Relaxed structures: Sr2TiSnS6

In Sr2TiSnS6, every Ti atom was replaced by V, Zr or Hf. Each began in the structure of Sr2TiSnS6, and the atoms and the lattice relaxed within its symmetry.

Sr2ZrSnS6 (P-3m1), unstable to distortion according to a learned potential, relaxed in PBEsol (VASP):
{"group": "P-3m1", "cell": {"a": 6.735, "c": 6.069}, "sites": [["S", "6i", 0.1747, 0.3495, 0.255], ["Sn", "1b", 0, 0, 0.5], ["Sr", "2d", "1/3", "2/3", 0.6737], ["Zr", "1a", 0, 0, 0]]}
